Crystal record: Fe11CoB4 (Pm)

Fe11CoB4 was modelled from Fe3B (Pnma) by replacing 8.33% of the Fe by Co in an ordered pattern.

How was it computed?
Structure relaxed by r2SCAN in the program VASP. Relaxed separately: PBEsol (VASP) and the machine-learned potential PET-OMat-S.

Computing times, on virtual CPUs of a shared Intel Xeon server
Method | k-points | One run
r2SCAN (VASP) | 6×5×7 | 11 min on 16 CPUs
PBEsol (VASP) | 6×5×7 | 5.2 min on 8 CPUs
PET-OMat-S | n/a | under 1 s on 1 CPU
One run is the wall time to compute the 16-atom cell from scratch, at fixed geometry with those k-points, plus any analysis of its bands, orbitals and charges, which differs between methods.

r2SCAN tends to overstate a metal's moments. The spins were started parallel, and another order may lie lower.

Where are the atoms?
data_Fe11CoB4
_symmetry_space_group_name_H-M 'Pm'
_symmetry_Int_Tables_number 6
_cell_length_a 4.338
_cell_length_b 6.687
_cell_length_c 5.454
_cell_angle_alpha 90
_cell_angle_beta 90.82
_cell_angle_gamma 90
loop_
_atom_site_label
_atom_site_fract_x
_atom_site_fract_y
_atom_site_fract_z
B1 0.0706 0 0.3807
B2 0.9246 0.5 0.6171
B3 0.5776 0.5 0.1143
B4 0.4273 0 0.8871
Co1 0.8868 0 0.0168
Fe1 0.1115 0.5 0.9838
Fe2 0.3928 0.5 0.4801
Fe3 0.6037 0 0.5169
Fe4 0.3493 0.1963 0.174
Fe5 0.6519 0.3034 0.8274
Fe6 0.8545 0.3057 0.3238
Fe7 0.1468 0.1932 0.6764

What is known of its stability?
At 0 K, PET-OMat-S finds no imaginary vibration in a supercell of 64 atoms. Its r2SCAN energy of mixing from Fe3B and Co3B in the Pnma structure is +9 meV/atom.

What does the calculation predict?
Property | r2SCAN | PBEsol | PET-OMat-S
Formation energy (eV/atom) | −0.149 | −0.247 | −0.212
Spin moment per atom (μB) | 1.73 | 1.31 | n/a
Volume per atom (Å³) | 9.89 | 9.31 | 9.72
Bulk modulus (GPa) | n/a | n/a | 184

It has no band gap in r2SCAN, and the states at the Fermi level are mainly Fe d.